Relaxed structures: WMoN

In WMoN, every W atom was replaced by Ti, Hf or Ta. Each began in the structure of WMoN, and the atoms and the lattice relaxed within its symmetry.

WMoN (I-4m2), relaxed in r2SCAN (VASP):
{"group": "I-4m2", "cell": {"a": 4.278, "c": 7.904}, "sites": [["Mo", "4f", 0, 0.5, 0.0187], ["N", "2b", 0, 0, 0.5], ["N", "2d", 0, 0.5, 0.75], ["W", "4e", 0, 0, 0.2365]]}

TiMoN (I-4m2), relaxed in r2SCAN (VASP):
{"group": "I-4m2", "cell": {"a": 4.246, "c": 7.942}, "sites": [["Mo", "4f", 0, 0.5, 0.0135], ["N", "2b", 0, 0, 0.5], ["N", "2d", 0, 0.5, 0.75], ["Ti", "4e", 0, 0, 0.2366]]}

HfMoN (I-4m2), relaxed in PBEsol (VASP):
{"group": "I-4m2", "cell": {"a": 4.375, "c": 8.216}, "sites": [["Hf", "4e", 0, 0, 0.2363], ["Mo", "4f", 0, 0.5, 0.0079], ["N", "2b", 0, 0, 0.5], ["N", "2d", 0, 0.5, 0.75]]}

TaMoN (I-4m2), relaxed in PBEsol (VASP):
{"group": "I-4m2", "cell": {"a": 4.304, "c": 7.996}, "sites": [["Mo", "4f", 0, 0.5, 0.0184], ["N", "2b", 0, 0, 0.5], ["N", "2d", 0, 0.5, 0.75], ["Ta", "4e", 0, 0, 0.238]]}

TiMoN (I-4m2), held on the lattice of WMoN, relaxed in r2SCAN (VASP):
{"group": "I-4m2", "cell": {"a": 4.278, "c": 7.904}, "sites": [["Mo", "4f", 0, 0.5, 0.014], ["N", "2b", 0, 0, 0.5], ["N", "2d", 0, 0.5, 0.75], ["Ti", "4e", 0, 0, 0.2364]]}

TiMoN (I-4m2), held on the lattice of WMoN, relaxed in PBEsol (VASP):
{"group": "I-4m2", "cell": {"a": 4.233, "c": 7.946}, "sites": [["Mo", "4f", 0, 0.5, 0.0085], ["N", "2b", 0, 0, 0.5], ["N", "2d", 0, 0.5, 0.75], ["Ti", "4e", 0, 0, 0.2403]]}
